Relaxed structures: Hf2ZrSe6

Biaxial strain was applied to Hf2ZrSe6 in the (0001) plane. Positive strain is tensile. The atoms and the rest of the lattice relaxed, so that the only stress is the imposed one.

Hf2ZrSe6 (P-3m1), relaxed in rev-vdW-DF2 (CP2K):
{"group": "P-3m1", "cell": {"a": 3.762, "c": 18.648}, "sites": [["Hf", "2c", 0, 0, 0.3335], ["Se", "2d", "1/3", "2/3", 0.2488], ["Se", "2d", "1/3", "2/3", 0.5819], ["Se", "2d", "1/3", "2/3", 0.9136], ["Zr", "1a", 0, 0, 0]]}

Hf2ZrSe6 (P-3m1), -0.8% biaxial strain in the (0001) plane, relaxed in PBE+D3(BJ) (VASP):
{"group": "P-3m1", "cell": {"a": 3.692, "c": 18.251}, "sites": [["Hf", "2c", 0, 0, 0.3331], ["Se", "2d", "1/3", "2/3", 0.2458], ["Se", "2d", "1/3", "2/3", 0.5796], ["Se", "2d", "1/3", "2/3", 0.9113], ["Zr", "1a", 0, 0, 0]]}

Hf2ZrSe6 (P-3m1), -0.8% biaxial strain in the (0001) plane, relaxed in rev-vdW-DF2 (CP2K):
{"group": "P-3m1", "cell": {"a": 3.732, "c": 18.718}, "sites": [["Hf", "2c", 0, 0, 0.3334], ["Se", "2d", "1/3", "2/3", 0.2484], ["Se", "2d", "1/3", "2/3", 0.5816], ["Se", "2d", "1/3", "2/3", 0.9133], ["Zr", "1a", 0, 0, 0]]}

Hf2ZrSe6 (P-3m1), +0.8% biaxial strain in the (0001) plane, relaxed in PBE+D3(BJ) (VASP):
{"group": "P-3m1", "cell": {"a": 3.752, "c": 18.139}, "sites": [["Hf", "2c", 0, 0, 0.3331], ["Se", "2d", "1/3", "2/3", 0.2466], ["Se", "2d", "1/3", "2/3", 0.5805], ["Se", "2d", "1/3", "2/3", 0.9122], ["Zr", "1a", 0, 0, 0]]}

Hf2ZrSe6 (P-3m1), +0.8% biaxial strain in the (0001) plane, relaxed in rev-vdW-DF2 (CP2K):
{"group": "P-3m1", "cell": {"a": 3.792, "c": 18.573}, "sites": [["Hf", "2c", 0, 0, 0.3335], ["Se", "2d", "1/3", "2/3", 0.2492], ["Se", "2d", "1/3", "2/3", 0.5822], ["Se", "2d", "1/3", "2/3", 0.914], ["Zr", "1a", 0, 0, 0]]}

Hf2ZrSe6 (P-3m1), +1.6% biaxial strain in the (0001) plane, relaxed in PBE+D3(BJ) (VASP):
{"group": "P-3m1", "cell": {"a": 3.781, "c": 18.079}, "sites": [["Hf", "2c", 0, 0, 0.3331], ["Se", "2d", "1/3", "2/3", 0.2471], ["Se", "2d", "1/3", "2/3", 0.5809], ["Se", "2d", "1/3", "2/3", 0.9127], ["Zr", "1a", 0, 0, 0]]}

Hf2ZrSe6 (P-3m1), +1.6% biaxial strain in the (0001) plane, relaxed in rev-vdW-DF2 (CP2K):
{"group": "P-3m1", "cell": {"a": 3.822, "c": 18.497}, "sites": [["Hf", "2c", 0, 0, 0.3333], ["Se", "2d", "1/3", "2/3", 0.2494], ["Se", "2d", "1/3", "2/3", 0.5827], ["Se", "2d", "1/3", "2/3", 0.9143], ["Zr", "1a", 0, 0, 0]]}

Hf2ZrSe6 (P-3m1), +1.6% biaxial strain in the (0001) plane, other dimensions held, relaxed in PBE+D3(BJ) (VASP):
{"group": "P-3m1", "cell": {"a": 3.781, "c": 18.193}, "sites": [["Hf", "2c", 0, 0, 0.3331], ["Se", "2d", "1/3", "2/3", 0.2475], ["Se", "2d", "1/3", "2/3", 0.5814], ["Se", "2d", "1/3", "2/3", 0.9131], ["Zr", "1a", 0, 0, 0]]}

Hf2ZrSe6 (P-3m1), +1.6% biaxial strain in the (0001) plane, other dimensions held, relaxed in rev-vdW-DF2 (CP2K):
{"group": "P-3m1", "cell": {"a": 3.822, "c": 18.648}, "sites": [["Hf", "2c", 0, 0, 0.3334], ["Se", "2d", "1/3", "2/3", 0.25], ["Se", "2d", "1/3", "2/3", 0.5833], ["Se", "2d", "1/3", "2/3", 0.9149], ["Zr", "1a", 0, 0, 0]]}
